Relaxed structures: InGa3O6

In InGa3O6, every Ga atom was replaced by Al or Sc. Each began in the structure of InGa3O6, and the atoms and the lattice relaxed within its symmetry.

InSc3O6 (Cm), held on the lattice of InGa3O6, relaxed in PBEsol (VASP):
{"group": "Cm", "cell": {"a": 12.599, "b": 3.141, "c": 5.942, "beta": 102.97}, "sites": [["In", "2a", 0.3456, 0, 0.6848], ["O", "2a", 0.016, 0.5, 0.7833], ["O", "2a", 0.1647, 0, 0.536], ["O", "2a", 0.1938, 0, 0.1279], ["O", "2a", 0.299, 0.5, 0.8791], ["O", "2a", 0.3314, 0.5, 0.449], ["O", "2a", 0.4887, 0, 0.2293], ["Sc", "2a", 0.1107, 0, 0.8127], ["Sc", "2a", 0.1546, 0.5, 0.3118], ["Sc", "2a", 0.3955, 0.5, 0.1861]]}
